Relaxed structures: Sn6S5Se

In Sn6S5Se at 1 GPa, every Sn atom was replaced by Ge or Pb. Each began in the structure of Sn6S5Se, and the atoms and the lattice relaxed at 1 GPa within its symmetry.

Ge6S5Se (Amm2), at 1 GPa, relaxed in PBEsol (VASP):
{"group": "Amm2", "cell": {"a": 11.412, "b": 3.816, "c": 10.522}, "sites": [["Ge", "2a", 0, 0, 0.87], ["Ge", "2b", 0.5, 0, 0.1331], ["Ge", "4c", 0.1753, 0, 0.1289], ["Ge", "4c", 0.3336, 0, 0.8732], ["S", "2b", 0.5, 0, 0.3596], ["S", "4c", 0.1681, 0, 0.3544], ["S", "4c", 0.3371, 0, 0.6468], ["Se", "2a", 0, 0, 0.6306]]}

Pb6S5Se (Amm2), at 1 GPa, relaxed in PBEsol (VASP):
{"group": "Amm2", "cell": {"a": 12.765, "b": 4.089, "c": 11.468}, "sites": [["Pb", "2a", 0, 0, 0.8751], ["Pb", "2b", 0.5, 0, 0.1275], ["Pb", "4c", 0.1738, 0, 0.1264], ["Pb", "4c", 0.3341, 0, 0.8753], ["S", "2b", 0.5, 0, 0.3623], ["S", "4c", 0.1677, 0, 0.3602], ["S", "4c", 0.3366, 0, 0.6413], ["Se", "2a", 0, 0, 0.6284]]}
